Relaxed structures: AlNbCN

In AlNbCN, one Nb atom in 12 (next to 1 C and 4 N) was replaced by Mo or Hf. All runs used one cell of 48 atoms, in which the atoms and the lattice relaxed.

AlNbCN (P3m1), relaxed in r2SCAN:
{"group": "P3m1", "cell": {"a": 3.47, "c": 13.987}, "sites": [["Al", "1a", 0, 0, 0.1755], ["Al", "1a", 0, 0, 0.4611], ["Al", "1c", "2/3", "1/3", 0.3137], ["C", "1a", 0, 0, 0.3194], ["C", "1a", 0, 0, 0.9671], ["C", "1c", "2/3", "1/3", 0.1457], ["N", "1a", 0, 0, 0.6394], ["N", "1c", "2/3", "1/3", 0.4878], ["N", "1c", "2/3", "1/3", 0.8096], ["Nb", "1a", 0, 0, 0.8026], ["Nb", "1c", "2/3", "1/3", 0.0033], ["Nb", "1c", "2/3", "1/3", 0.6449]]}

AlNbCN (P3m1), relaxed in PBEsol:
{"group": "P3m1", "cell": {"a": 3.467, "c": 13.839}, "sites": [["Al", "1b", "1/3", "2/3", 0.6886], ["Al", "1c", "2/3", "1/3", 0.5378], ["Al", "1c", "2/3", "1/3", 0.8278], ["C", "1b", "1/3", "2/3", 0.8553], ["C", "1c", "2/3", "1/3", 0.0322], ["C", "1c", "2/3", "1/3", 0.6813], ["N", "1b", "1/3", "2/3", 0.188], ["N", "1b", "1/3", "2/3", 0.5106], ["N", "1c", "2/3", "1/3", 0.3595], ["Nb", "1b", "1/3", "2/3", 0.3536], ["Nb", "1b", "1/3", "2/3", 0.9995], ["Nb", "1c", "2/3", "1/3", 0.1959]]}

AlNbCN (P3m1), relaxed in r2SCAN+rVV10:
{"group": "P3m1", "cell": {"a": 3.466, "c": 13.946}, "sites": [["Al", "1b", "1/3", "2/3", 0.5386], ["Al", "1b", "1/3", "2/3", 0.8248], ["Al", "1c", "2/3", "1/3", 0.6862], ["C", "1b", "1/3", "2/3", 0.033], ["C", "1b", "1/3", "2/3", 0.6806], ["C", "1c", "2/3", "1/3", 0.8544], ["N", "1b", "1/3", "2/3", 0.3609], ["N", "1c", "2/3", "1/3", 0.19], ["N", "1c", "2/3", "1/3", 0.5122], ["Nb", "1b", "1/3", "2/3", 0.1973], ["Nb", "1c", "2/3", "1/3", 0.355], ["Nb", "1c", "2/3", "1/3", 0.9971]]}

AlNbCN (P3m1), relaxed in HSE06:
{"group": "P3m1", "cell": {"a": 3.457, "c": 13.945}, "sites": [["Al", "1b", "1/3", "2/3", 0.6866], ["Al", "1c", "2/3", "1/3", 0.5388], ["Al", "1c", "2/3", "1/3", 0.8255], ["C", "1b", "1/3", "2/3", 0.8556], ["C", "1c", "2/3", "1/3", 0.0329], ["C", "1c", "2/3", "1/3", 0.6809], ["N", "1b", "1/3", "2/3", 0.1902], ["N", "1b", "1/3", "2/3", 0.511], ["N", "1c", "2/3", "1/3", 0.3597], ["Nb", "1b", "1/3", "2/3", 0.3541], ["Nb", "1b", "1/3", "2/3", 0.9973], ["Nb", "1c", "2/3", "1/3", 0.1975]]}

AlNbCN (P3m1), relaxed in HSEsol:
{"group": "P3m1", "cell": {"a": 3.444, "c": 13.837}, "sites": [["Al", "1a", 0, 0, 0.5382], ["Al", "1a", 0, 0, 0.8261], ["Al", "1c", "2/3", "1/3", 0.6867], ["C", "1a", 0, 0, 0.033], ["C", "1a", 0, 0, 0.6809], ["C", "1c", "2/3", "1/3", 0.8558], ["N", "1a", 0, 0, 0.3597], ["N", "1c", "2/3", "1/3", 0.1895], ["N", "1c", "2/3", "1/3", 0.5108], ["Nb", "1a", 0, 0, 0.1972], ["Nb", "1c", "2/3", "1/3", 0.354], ["Nb", "1c", "2/3", "1/3", 0.9981]]}

Mo substituting for Nb (next to 1 C and 4 N) in AlNbCN (P3m1), 1 in 12, relaxed in r2SCAN:
{"group": "P3m1", "cell": {"a": 6.929, "c": 13.965}, "sites": [["Al", "1a", 0, 0, 0.1759], ["Al", "1a", 0, 0, 0.4624], ["Al", "1b", "1/3", "2/3", 0.3131], ["Al", "3d", 0.3335, 0.1668, 0.3135], ["Al", "3d", 0.5001, 0.0002, 0.175], ["Al", "3d", 0.5007, 0.0015, 0.4612], ["C", "1a", 0, 0, 0.3201], ["C", "1a", 0, 0, 0.9616], ["C", "1b", "1/3", "2/3", 0.146], ["C", "3d", 0.3324, 0.1662, 0.1452], ["C", "3d", 0.5, 0.0001, 0.9675], ["C", "3d", 0.5, 0.0001, 0.3193], ["Mo", "1a", 0, 0, 0.7962], ["N", "1a", 0, 0, 0.6354], ["N", "1b", "1/3", "2/3", 0.4883], ["N", "1b", "1/3", "2/3", 0.8094], ["N", "3d", 0.0008, 0.5004, 0.6409], ["N", "3d", 0.3334, 0.1667, 0.81], ["N", "3d", 0.3355, 0.1677, 0.4887], ["Nb", "1b", "1/3", "2/3", 0.0035], ["Nb", "1b", "1/3", "2/3", 0.6437], ["Nb", "3d", 0.0005, 0.5003, 0.8044], ["Nb", "3d", 0.3317, 0.1659, 0.6466], ["Nb", "3d", 0.3318, 0.1659, 0.0024]]}

Mo substituting for Nb (next to 1 C and 4 N) in AlNbCN (P3m1), 1 in 12, relaxed in PBEsol:
{"group": "P3m1", "cell": {"a": 6.922, "c": 13.826}, "sites": [["Al", "1a", 0, 0, 0.173], ["Al", "1a", 0, 0, 0.4633], ["Al", "1b", "1/3", "2/3", 0.311], ["Al", "3d", 0.0001, 0.5, 0.1718], ["Al", "3d", 0.3337, 0.1668, 0.3115], ["Al", "3d", 0.5005, 0.0011, 0.4623], ["C", "1a", 0, 0, 0.3194], ["C", "1a", 0, 0, 0.9616], ["C", "1b", "1/3", "2/3", 0.1448], ["C", "3d", 0.3325, 0.1662, 0.1442], ["C", "3d", 0.5, 0, 0.3187], ["C", "3d", 0.5002, 0.0003, 0.9683], ["Mo", "1a", 0, 0, 0.7981], ["N", "1a", 0, 0, 0.6372], ["N", "1b", "1/3", "2/3", 0.4899], ["N", "1b", "1/3", "2/3", 0.8122], ["N", "3d", 0.0005, 0.5002, 0.642], ["N", "3d", 0.3321, 0.1661, 0.8122], ["N", "3d", 0.3352, 0.1676, 0.4902], ["Nb", "1b", "1/3", "2/3", 0.0005], ["Nb", "1b", "1/3", "2/3", 0.6457], ["Nb", "3d", 0.0003, 0.5002, 0.8057], ["Nb", "3d", 0.3317, 0.1659, 0.9998], ["Nb", "3d", 0.3318, 0.1659, 0.6478]]}

Mo substituting for Nb (next to 1 C and 4 N) in AlNbCN (P3m1), 1 in 12, relaxed in r2SCAN+rVV10:
{"group": "P3m1", "cell": {"a": 6.922, "c": 13.925}, "sites": [["Al", "1a", 0, 0, 0.1758], ["Al", "1a", 0, 0, 0.4628], ["Al", "1b", "1/3", "2/3", 0.3132], ["Al", "3d", 0.3335, 0.1668, 0.3137], ["Al", "3d", 0.5001, 0.0002, 0.1747], ["Al", "3d", 0.5007, 0.0014, 0.4615], ["C", "1a", 0, 0, 0.3203], ["C", "1a", 0, 0, 0.9613], ["C", "1b", "1/3", "2/3", 0.1459], ["C", "3d", 0.3324, 0.1662, 0.1451], ["C", "3d", 0.5, 0.0001, 0.3194], ["C", "3d", 0.5001, 0.0001, 0.9674], ["Mo", "1a", 0, 0, 0.7962], ["N", "1a", 0, 0, 0.635], ["N", "1b", "1/3", "2/3", 0.4884], ["N", "1b", "1/3", "2/3", 0.8099], ["N", "3d", 0.0007, 0.5004, 0.6407], ["N", "3d", 0.3332, 0.1666, 0.8104], ["N", "3d", 0.3355, 0.1678, 0.4887], ["Nb", "1b", "1/3", "2/3", 0.0031], ["Nb", "1b", "1/3", "2/3", 0.6439], ["Nb", "3d", 0.0005, 0.5002, 0.8046], ["Nb", "3d", 0.3317, 0.1658, 0.6466], ["Nb", "3d", 0.3317, 0.1659, 0.002]]}

Mo substituting for Nb (next to 1 C and 4 N) in AlNbCN (P3m1), 1 in 12, relaxed in HSE06:
{"group": "P3m1", "cell": {"a": 6.904, "c": 13.917}, "sites": [["Al", "1a", 0, 0, 0.175], ["Al", "1a", 0, 0, 0.4625], ["Al", "1b", "1/3", "2/3", 0.313], ["Al", "3d", 0.3335, 0.1668, 0.3135], ["Al", "3d", 0.5002, 0.0004, 0.174], ["Al", "3d", 0.5007, 0.0014, 0.4615], ["C", "1a", 0, 0, 0.3198], ["C", "1a", 0, 0, 0.9615], ["C", "1b", "1/3", "2/3", 0.1447], ["C", "3d", 0.0001, 0.5001, 0.9674], ["C", "3d", 0.3324, 0.1662, 0.1437], ["C", "3d", 0.5001, 0.0001, 0.3191], ["Mo", "1a", 0, 0, 0.7953], ["N", "1a", 0, 0, 0.6364], ["N", "1b", "1/3", "2/3", 0.4895], ["N", "1b", "1/3", "2/3", 0.8096], ["N", "3d", 0.0009, 0.5005, 0.6417], ["N", "3d", 0.3344, 0.1672, 0.8104], ["N", "3d", 0.3354, 0.1677, 0.49], ["Nb", "1b", "1/3", "2/3", 0.003], ["Nb", "1b", "1/3", "2/3", 0.6448], ["Nb", "3d", 0.0007, 0.5003, 0.8042], ["Nb", "3d", 0.3313, 0.1657, 0.6478], ["Nb", "3d", 0.3317, 0.1658, 0.0016]]}

Mo substituting for Nb (next to 1 C and 4 N) in AlNbCN (P3m1), 1 in 12, relaxed in HSEsol:
{"group": "P3m1", "cell": {"a": 6.88, "c": 13.809}, "sites": [["Al", "1a", 0, 0, 0.1745], ["Al", "1a", 0, 0, 0.4631], ["Al", "1b", "1/3", "2/3", 0.3131], ["Al", "3d", 0.3335, 0.1668, 0.3135], ["Al", "3d", 0.5001, 0.0003, 0.1735], ["Al", "3d", 0.5007, 0.0014, 0.4621], ["C", "1a", 0, 0, 0.3199], ["C", "1a", 0, 0, 0.9612], ["C", "1b", "1/3", "2/3", 0.1445], ["C", "3d", 0.0001, 0.5, 0.9674], ["C", "3d", 0.3324, 0.1662, 0.1436], ["C", "3d", 0.5001, 0.0001, 0.3191], ["Mo", "1a", 0, 0, 0.7956], ["N", "1a", 0, 0, 0.6364], ["N", "1b", "1/3", "2/3", 0.4895], ["N", "1b", "1/3", "2/3", 0.8102], ["N", "3d", 0.0009, 0.5004, 0.6415], ["N", "3d", 0.3339, 0.1669, 0.811], ["N", "3d", 0.3354, 0.1677, 0.4901], ["Nb", "1b", "1/3", "2/3", 0.0022], ["Nb", "1b", "1/3", "2/3", 0.6449], ["Nb", "3d", 0.0006, 0.5003, 0.8045], ["Nb", "3d", 0.3313, 0.1657, 0.6478], ["Nb", "3d", 0.3317, 0.1658, 0.0008]]}

Hf substituting for Nb (next to 1 C and 4 N) in AlNbCN (P3m1), 1 in 12, relaxed in r2SCAN:
{"group": "P3m1", "cell": {"a": 6.957, "c": 13.994}, "sites": [["Al", "1a", 0, 0, 0.1736], ["Al", "1a", 0, 0, 0.4581], ["Al", "1b", "1/3", "2/3", 0.3154], ["Al", "3d", 0.0019, 0.501, 0.1754], ["Al", "3d", 0.0039, 0.502, 0.4612], ["Al", "3d", 0.3339, 0.167, 0.311], ["C", "1a", 0, 0, 0.3179], ["C", "1a", 0, 0, 0.973], ["C", "1b", "1/3", "2/3", 0.1447], ["C", "3d", 0.3346, 0.1673, 0.1471], ["C", "3d", 0.5001, 0.0001, 0.3196], ["C", "3d", 0.5007, 0.0014, 0.9672], ["Hf", "1a", 0, 0, 0.8133], ["N", "1a", 0, 0, 0.6492], ["N", "1b", "1/3", "2/3", 0.4864], ["N", "1b", "1/3", "2/3", 0.812], ["N", "3d", 0.3291, 0.1645, 0.4885], ["N", "3d", 0.3385, 0.1693, 0.8078], ["N", "3d", 0.5003, 0.0006, 0.637], ["Nb", "1b", "1/3", "2/3", 0.0017], ["Nb", "1b", "1/3", "2/3", 0.6486], ["Nb", "3d", 0.0018, 0.5009, 0.8009], ["Nb", "3d", 0.3359, 0.1679, 0.0045], ["Nb", "3d", 0.3361, 0.1681, 0.6418]]}

Hf substituting for Nb (next to 1 C and 4 N) in AlNbCN (P3m1), 1 in 12, relaxed in PBEsol:
{"group": "P3m1", "cell": {"a": 6.953, "c": 13.84}, "sites": [["Al", "1a", 0, 0, 0.1702], ["Al", "1a", 0, 0, 0.4597], ["Al", "1b", "1/3", "2/3", 0.3114], ["Al", "3d", 0.0011, 0.5006, 0.172], ["Al", "3d", 0.0041, 0.502, 0.4621], ["Al", "3d", 0.3338, 0.1669, 0.3094], ["C", "1a", 0, 0, 0.3175], ["C", "1a", 0, 0, 0.974], ["C", "1b", "1/3", "2/3", 0.1439], ["C", "3d", 0, 0.5, 0.3188], ["C", "3d", 0.3344, 0.1672, 0.1457], ["C", "3d", 0.5005, 0.0011, 0.968], ["Hf", "1a", 0, 0, 0.8132], ["N", "1a", 0, 0, 0.6488], ["N", "1b", "1/3", "2/3", 0.4886], ["N", "1b", "1/3", "2/3", 0.8139], ["N", "3d", 0.0001, 0.5, 0.6388], ["N", "3d", 0.3298, 0.1649, 0.4899], ["N", "3d", 0.3394, 0.1697, 0.8108], ["Nb", "1b", "1/3", "2/3", 0.6493], ["Nb", "1b", "1/3", "2/3", 0.9991], ["Nb", "3d", 0.0017, 0.5008, 0.8028], ["Nb", "3d", 0.3356, 0.1678, 0.0015], ["Nb", "3d", 0.3363, 0.1682, 0.6436]]}

Hf substituting for Nb (next to 1 C and 4 N) in AlNbCN (P3m1), 1 in 12, relaxed in r2SCAN+rVV10:
{"group": "P3m1", "cell": {"a": 6.95, "c": 13.952}, "sites": [["Al", "1a", 0, 0, 0.1733], ["Al", "1a", 0, 0, 0.4583], ["Al", "1b", "1/3", "2/3", 0.3154], ["Al", "3d", 0.0019, 0.5009, 0.1752], ["Al", "3d", 0.004, 0.502, 0.4616], ["Al", "3d", 0.3339, 0.167, 0.3112], ["C", "1a", 0, 0, 0.3179], ["C", "1a", 0, 0, 0.973], ["C", "1b", "1/3", "2/3", 0.1446], ["C", "3d", 0.3347, 0.1673, 0.147], ["C", "3d", 0.5, 0.0001, 0.3197], ["C", "3d", 0.5007, 0.0014, 0.967], ["Hf", "1a", 0, 0, 0.8133], ["N", "1a", 0, 0, 0.6492], ["N", "1b", "1/3", "2/3", 0.4865], ["N", "1b", "1/3", "2/3", 0.8123], ["N", "3d", 0.329, 0.1645, 0.4885], ["N", "3d", 0.3386, 0.1693, 0.8082], ["N", "3d", 0.5002, 0.0004, 0.6367], ["Nb", "1b", "1/3", "2/3", 0.0013], ["Nb", "1b", "1/3", "2/3", 0.6484], ["Nb", "3d", 0.0018, 0.5009, 0.801], ["Nb", "3d", 0.3359, 0.1679, 0.0041], ["Nb", "3d", 0.3362, 0.1681, 0.6418]]}

Hf substituting for Nb (next to 1 C and 4 N) in AlNbCN (P3m1), 1 in 12, relaxed in HSE06:
{"group": "P3m1", "cell": {"a": 6.935, "c": 13.945}, "sites": [["Al", "1a", 0, 0, 0.1725], ["Al", "1a", 0, 0, 0.4586], ["Al", "1b", "1/3", "2/3", 0.3153], ["Al", "3d", 0.0022, 0.5011, 0.1744], ["Al", "3d", 0.0043, 0.5021, 0.4614], ["Al", "3d", 0.3339, 0.1669, 0.3103], ["C", "1a", 0, 0, 0.3178], ["C", "1a", 0, 0, 0.9732], ["C", "1b", "1/3", "2/3", 0.1434], ["C", "3d", 0.3347, 0.1673, 0.146], ["C", "3d", 0.5001, 0.0001, 0.3194], ["C", "3d", 0.5008, 0.0016, 0.9674], ["Hf", "1a", 0, 0, 0.8134], ["N", "1a", 0, 0, 0.6489], ["N", "1b", "1/3", "2/3", 0.4874], ["N", "1b", "1/3", "2/3", 0.8122], ["N", "3d", 0.3292, 0.1646, 0.4901], ["N", "3d", 0.3407, 0.1703, 0.8082], ["N", "3d", 0.5002, 0.0003, 0.6379], ["Nb", "1b", "1/3", "2/3", 0.0011], ["Nb", "1b", "1/3", "2/3", 0.6498], ["Nb", "3d", 0.0026, 0.5013, 0.8006], ["Nb", "3d", 0.336, 0.168, 0.0041], ["Nb", "3d", 0.337, 0.1685, 0.6423]]}

Hf substituting for Nb (next to 1 C and 4 N) in AlNbCN (P3m1), 1 in 12, relaxed in HSEsol:
{"group": "P3m1", "cell": {"a": 6.911, "c": 13.834}, "sites": [["Al", "1a", 0, 0, 0.1719], ["Al", "1a", 0, 0, 0.4591], ["Al", "1b", "1/3", "2/3", 0.3147], ["Al", "3d", 0.002, 0.501, 0.1738], ["Al", "3d", 0.0044, 0.5022, 0.462], ["Al", "3d", 0.3339, 0.1669, 0.3104], ["C", "1a", 0, 0, 0.3178], ["C", "1a", 0, 0, 0.9733], ["C", "1b", "1/3", "2/3", 0.1432], ["C", "3d", 0.3346, 0.1673, 0.1457], ["C", "3d", 0.5, 0.0001, 0.3194], ["C", "3d", 0.5008, 0.0016, 0.9675], ["Hf", "1a", 0, 0, 0.8133], ["N", "1a", 0, 0, 0.6488], ["N", "1b", "1/3", "2/3", 0.4879], ["N", "1b", "1/3", "2/3", 0.813], ["N", "3d", 0.3293, 0.1646, 0.4901], ["N", "3d", 0.3406, 0.1703, 0.8089], ["N", "3d", 0.5001, 0.0002, 0.6379], ["Nb", "1b", "1/3", "2/3", 0.0002], ["Nb", "1b", "1/3", "2/3", 0.6497], ["Nb", "3d", 0.0026, 0.5013, 0.8009], ["Nb", "3d", 0.3359, 0.168, 0.0032], ["Nb", "3d", 0.337, 0.1685, 0.6425]]}
